Relaxed structures: Ge3Si3N8

In Ge3Si3N8, one Si atom in 6 was replaced by B, In or Ce. All runs used one cell of 28 atoms, in which the atoms and the lattice relaxed.

B substituting for Si in Ge3Si3N8 (P-6), 1 in 6, spin-polarized, relaxed in PBE (GPAW):
28
Lattice="0 0 -5.9951 -7.8622 0.0017 0 -3.9326 6.8024 0" pbc="T T T"
N -2.956 4.397 -4.587
N -2.557 0.28 -4.511
N -6.329 2.103 -4.492
Ge -8.088 2.718 -4.499
N -7.861 4.559 -4.506
Ge -6.109 5.241 -4.529
Ge -9.412 5.625 -4.526
Si -2.554 1.17 -2.998
Si -5.559 1.599 -2.998
N -8.969 2.144 -2.998
N -3.934 2.236 -2.998
Si -3.678 3.975 -2.998
N -5.222 4.78 -2.998
N -9.46 6.66 -2.998
N -2.557 0.28 -1.484
N -6.329 2.103 -1.503
Ge -8.088 2.718 -1.496
N -7.861 4.559 -1.489
Ge -6.109 5.241 -1.466
Ge -9.412 5.625 -1.47
N -2.956 4.397 -1.409
Si -2.578 1.244 0
Si -5.506 1.686 0
N -8.934 2.108 0
N -3.903 2.395 0
B -3.719 3.975 0
N -5.131 4.705 0
N -9.352 6.736 0

In substituting for Si in Ge3Si3N8 (P-6), 1 in 6, spin-polarized, relaxed in PBE (GPAW):
28
Lattice="0 0 -6.1518 -8.0209 -0.0438 0 -3.9725 6.9682 0" pbc="T T T"
N -2.526 0.289 -4.576
N -6.467 2.067 -4.618
Ge -8.24 2.75 -4.61
N -8.018 4.626 -4.577
Ge -6.305 5.387 -4.586
Ge -9.495 5.787 -4.564
N -2.843 4.652 -4.419
Si -2.577 1.254 -3.076
Si -5.615 1.675 -3.076
N -9.109 2.154 -3.076
N -3.975 2.368 -3.076
Si -3.738 4.144 -3.076
N -5.38 4.812 -3.076
N -9.373 6.903 -3.076
N -2.843 4.652 -1.733
N -2.526 0.289 -1.576
N -8.018 4.626 -1.575
Ge -6.305 5.387 -1.565
Ge -9.495 5.787 -1.588
N -6.467 2.067 -1.534
Ge -8.24 2.75 -1.542
Si -2.554 1.131 0
Si -5.697 1.518 0
N -4.045 1.984 0
N -9.163 2.191 0
In -3.686 4.013 0
N -5.531 4.941 0
N -9.674 6.737 0

Ce substituting for Si in Ge3Si3N8 (P-6), 1 in 6, relaxed in PBE (GPAW):
28
Lattice="0 0 -6.2028 -7.9687 -0.0685 0 -3.925 7.0438 0" pbc="T T T"
N -6.431 2.081 -4.668
N -2.424 0.278 -4.591
Ge -8.193 2.824 -4.647
N -7.95 4.686 -4.634
Ge -6.249 5.44 -4.62
Ge -9.396 5.856 -4.587
N -2.794 4.733 -4.423
Si -2.515 1.263 -3.101
Si -5.58 1.695 -3.101
N -9.044 2.211 -3.101
N -3.927 2.398 -3.101
Si -3.695 4.181 -3.101
N -5.335 4.833 -3.101
N -9.284 6.995 -3.101
N -2.794 4.733 -1.779
N -2.424 0.278 -1.611
Ge -8.193 2.824 -1.556
N -7.95 4.686 -1.569
Ge -6.249 5.44 -1.582
Ge -9.396 5.856 -1.616
N -6.431 2.081 -1.535
Si -2.504 1.051 0
Si -5.719 1.438 0
N -4.049 1.786 0
N -9.191 2.283 0
Ce -3.602 3.908 0
N -5.439 5.073 0
N -9.752 6.739 0
